Relaxed structures: Ti2W2CoPt3Si8

Hydrostatic pressure was applied to Ti2W2CoPt3Si8. The atoms and the lattice relaxed at each pressure.

Ti2W2CoPt3Si8 (C2/m), relaxed in PBEsol (VASP):
{"group": "C2/m", "cell": {"a": 9.598, "b": 6.696, "c": 8.485, "beta": 124.04}, "sites": [["Co", "2c", 0, 0, 0.5], ["Pt", "2d", 0, 0.5, 0.5], ["Pt", "4i", 0.2411, 0.5, 0.9848], ["Si", "4i", 0.0455, 0, 0.2592], ["Si", "4i", 0.0628, 0.5, 0.2521], ["Si", "8j", 0.1753, 0.2348, 0.7418], ["Ti", "4g", 0, 0.2442, 0], ["W", "4f", 0.25, 0.25, 0.5]]}

Ti2W2CoPt3Si8 (C2/m), at 4 GPa, relaxed in PBEsol (VASP):
{"group": "C2/m", "cell": {"a": 9.463, "b": 6.682, "c": 8.418, "beta": 123.78}, "sites": [["Co", "2c", 0, 0, 0.5], ["Pt", "2d", 0, 0.5, 0.5], ["Pt", "4i", 0.2407, 0.5, 0.9846], ["Si", "4i", 0.0471, 0, 0.2585], ["Si", "4i", 0.0651, 0.5, 0.2514], ["Si", "8j", 0.1729, 0.2349, 0.7418], ["Ti", "4g", 0, 0.2438, 0], ["W", "4f", 0.25, 0.25, 0.5]]}

Ti2W2CoPt3Si8 (C2/m), at 8 GPa, relaxed in PBEsol (VASP):
{"group": "C2/m", "cell": {"a": 9.302, "b": 6.703, "c": 8.335, "beta": 123.49}, "sites": [["Co", "2c", 0, 0, 0.5], ["Pt", "2d", 0, 0.5, 0.5], ["Pt", "4i", 0.2399, 0.5, 0.9848], ["Si", "4i", 0.0496, 0, 0.2577], ["Si", "4i", 0.0687, 0.5, 0.2506], ["Si", "8j", 0.1689, 0.2354, 0.7415], ["Ti", "4g", 0, 0.243, 0], ["W", "4f", 0.25, 0.25, 0.5]]}

Ti2W2CoPt3Si8 (C2/m), at 16 GPa, relaxed in PBEsol (VASP):
{"group": "C2/m", "cell": {"a": 8.044, "b": 8.044, "c": 7.418, "beta": 122.83}, "sites": [["Co", "2b", 0, 0.5, 0], ["Pt", "2a", 0, 0, 0], ["Pt", "4i", 0.2438, 0, 0.4874], ["Si", "4i", 0.1176, 0.5, 0.7633], ["Si", "4i", 0.1457, 0, 0.7633], ["Si", "8j", 0.1183, 0.2641, 0.2367], ["Ti", "4h", 0, 0.2499, 0.5], ["W", "4e", 0.25, 0.25, 0]]}
